Relaxed structures: Li8TaO6

The amount of S in Li8TaO6 was varied, by putting it in place of one O atom in cells of 60 and 15 atoms. In each cell the atoms and the lattice relaxed.

Li8TaO6 (R-3), relaxed in r2SCAN:
{"group": "R-3", "cell": {"a": 5.397, "c": 15.306}, "sites": [["Li", "6c", 0, 0, 0.3418], ["Li", "18f", 0.0154, 0.6433, 0.8797], ["O", "18f", 0.0086, 0.6953, 0.0806], ["Ta", "3a", 0, 0, 0]]}

Li8TaO6 (R-3), relaxed in PBEsol:
{"group": "R-3", "cell": {"a": 5.392, "c": 15.333}, "sites": [["Li", "6c", 0, 0, 0.3411], ["Li", "18f", 0.0147, 0.372, 0.8801], ["O", "18f", 0.0079, 0.3126, 0.0802], ["Ta", "3a", 0, 0, 0]]}

Li8TaO6 (R-3), relaxed in HSE06:
{"group": "R-3", "cell": {"a": 5.393, "c": 15.29}, "sites": [["Li", "6c", 0, 0, 0.3422], ["Li", "18f", 0.0155, 0.6423, 0.8798], ["O", "18f", 0.0084, 0.6961, 0.0803], ["Ta", "3a", 0, 0, 0]]}

S substituting for O in Li8TaO6 (R-3), 4.17% S, relaxed in r2SCAN:
60
Lattice="-5.5594 -3.1216 5.2245 -5.5144 3.2063 -5.1249 0.0961 -6.2051 -5.0998" pbc="T T T"
Li -4.739 -1.49 -6.97
Li -4.512 -4.377 -6.887
Li -7.077 -3.133 -6.931
O -6.308 -4.712 -6.28
O -3.532 -2.887 -6.344
O -6.516 -1.426 -6.26
Li -8.148 -4.489 -5.238
Li -5.398 -0.009 -5.226
Li -2.772 -4.644 -5.139
Ta -2.792 -1.486 -5.067
Li -5.576 -2.838 -4.984
Ta -8.252 -1.464 -5.036
O -1.585 -6.326 -3.856
O -4.528 -4.795 -3.893
O -7.424 -2.939 -3.874
O -4.638 1.81 -3.871
O -7.158 -6.254 -3.834
O -10.268 -4.667 -3.753
O -1.854 -3.025 -3.79
O -4.573 -1.514 -3.825
O -7.488 0.002 -3.79
Li -3.359 -6.289 -3.274
Li -6.495 -4.479 -3.337
Li -3.667 -3.164 -3.332
Li -8.969 -5.99 -3.188
Li -1.083 -4.602 -3.199
Li -9.218 -3.2 -3.175
Li -6.309 -1.424 -3.179
Li -3.906 0.179 -3.21
Li -6.422 1.421 -3.233
Li -4.344 -4.723 -1.959
Li -1.736 -2.929 -1.853
Li -4.41 -1.599 -1.852
Li -7.274 -6.461 -1.798
Li -10.01 -1.552 -1.752
Li -2.06 -0.072 -1.83
Li -7.577 0.031 -1.75
Li -4.589 -7.491 -1.702
Li -7.462 -2.785 -1.68
O -3.337 -6.135 -1.245
O -0.794 -1.429 -1.214
O -6.329 -1.33 -1.194
O -3.848 0.125 -1.216
O -6.376 -7.939 -1.069
S -6.288 -4.596 -1.087
O -9.271 -3.108 -1.122
O -3.469 -3.139 -1.141
O -9.399 0.181 -1.108
Li -5.122 -2.906 -0.074
Ta -5.53 0.034 0.033
Ta -0.021 -0.012 0.005
Li -2.607 -1.681 0.109
Li -5.758 -6.406 0.309
Li -8.444 -1.502 0.285
O -4.697 -1.451 1.274
O -4.331 -4.678 1.381
O -7.649 -3.213 1.446
Li -6.251 -4.579 1.824
Li -6.507 -1.765 1.834
Li -3.814 -2.961 1.994

S substituting for O in Li8TaO6 (R-3), 4.17% S, relaxed in PBEsol:
60
Lattice="-5.5427 -3.1301 5.2184 -5.472 3.1543 -5.1277 0.0571 -6.2273 -5.1382" pbc="T T T"
Li -4.517 -4.436 -6.95
Li -7.076 -3.192 -6.954
Li -4.736 -1.568 -6.989
O -3.569 -2.964 -6.353
O -6.306 -4.784 -6.317
O -6.498 -1.491 -6.293
Li -2.81 -4.67 -5.173
Li -8.146 -4.578 -5.248
Li -5.437 -0.027 -5.247
Ta -8.214 -1.532 -5.066
Ta -2.804 -1.521 -5.077
Li -5.506 -2.934 -5.036
O -7.145 -6.278 -3.908
O -1.618 -6.322 -3.892
O -4.548 -4.815 -3.928
O -7.377 -2.976 -3.892
O -4.613 1.757 -3.872
O -10.218 -4.736 -3.802
O -1.899 -3 -3.833
O -4.522 -1.561 -3.844
O -7.446 -0.067 -3.817
Li -6.458 -4.521 -3.366
Li -3.391 -6.314 -3.32
Li -1.097 -4.592 -3.272
Li -3.694 -3.227 -3.33
Li -8.956 -6.074 -3.235
Li -9.163 -3.283 -3.197
Li -6.263 -1.473 -3.209
Li -3.871 0.142 -3.233
Li -6.405 1.375 -3.244
Li -4.371 -4.769 -1.985
Li -1.75 -2.94 -1.873
Li -4.401 -1.64 -1.862
Li -4.596 -7.55 -1.75
Li -7.294 -6.496 -1.771
Li -9.986 -1.636 -1.769
Li -2.043 -0.086 -1.831
Li -7.418 -2.799 -1.733
Li -7.537 -0.028 -1.748
O -3.391 -6.168 -1.246
O -3.49 -3.186 -1.167
O -0.81 -1.46 -1.192
O -6.287 -1.39 -1.21
O -3.836 0.071 -1.197
O -6.384 -7.985 -1.124
S -6.308 -4.629 -1.111
O -9.208 -3.197 -1.122
O -9.354 0.088 -1.123
Li -5.167 -2.905 -0.099
Ta -5.503 0.002 0.026
Ta -0.019 -0.01 0.005
Li -2.607 -1.682 0.085
Li -5.573 -6.353 0.293
Li -8.393 -1.573 0.271
O -4.683 -1.465 1.257
O -4.361 -4.727 1.352
O -7.609 -3.214 1.423
Li -6.253 -4.569 1.78
Li -6.492 -1.777 1.862
Li -3.815 -3.002 1.955

S substituting for O in Li8TaO6 (R-3), 16.7% S, relaxed in r2SCAN:
15
Lattice="2.8658 4.682 -0.1195 5.8574 -0.0745 -0.1755 -2.7395 -1.5025 -5.2834" pbc="T T T"
Ta 5.783 3.118 -5.418
O 3.742 -0.14 -4.107
O 4.169 3.027 -4.109
Li 2.259 3.097 -4.072
O 0.819 1.687 -4.012
Li 4.907 1.316 -3.61
Li 1.858 0.168 -3.482
Li 4 -0.146 -2.16
Li 3.914 2.877 -2.17
Li 0.896 1.905 -2.045
O 4.93 1.418 -1.358
O 2.027 3.277 -1.196
S 1.971 0.059 -1.129
Li 3.25 1.862 -0.248
Li 6.085 2.817 -0.228

S substituting for O in Li8TaO6 (R-3), 16.7% S, relaxed in PBEsol:
15
Lattice="2.904 4.695 -0.0729 5.8417 -0.0189 -0.167 -2.7552 -1.5723 -5.2902" pbc="T T T"
Ta 5.787 3.119 -5.379
O 3.746 -0.131 -4.096
O 4.193 3.061 -4.089
O 0.824 1.675 -4.002
Li 2.267 3.112 -4.035
Li 4.898 1.321 -3.558
Li 1.891 0.171 -3.485
Li 3.976 -0.153 -2.149
Li 3.884 2.9 -2.124
Li 0.932 1.903 -2.035
O 4.929 1.41 -1.34
S 1.956 0.031 -1.118
O 2.034 3.242 -1.15
Li 3.212 1.873 -0.203
Li 6.151 2.867 -0.188

S substituting for O in Li8TaO6 (R-3), 16.7% S, relaxed in HSE06:
15
Lattice="2.8539 4.6722 -0.1295 5.8468 -0.0826 -0.182 -2.7264 -1.4892 -5.2822" pbc="T T T"
Ta 5.77 3.113 -5.427
O 3.733 -0.144 -4.111
O 4.162 3.013 -4.111
Li 2.267 3.078 -4.089
O 0.816 1.691 -4.018
Li 4.898 1.304 -3.64
Li 1.847 0.17 -3.485
Li 3.994 -0.142 -2.164
Li 3.929 2.867 -2.183
Li 0.886 1.908 -2.051
O 4.921 1.418 -1.354
O 2.013 3.281 -1.195
S 1.965 0.07 -1.127
Li 3.253 1.869 -0.264
Li 6.066 2.795 -0.246
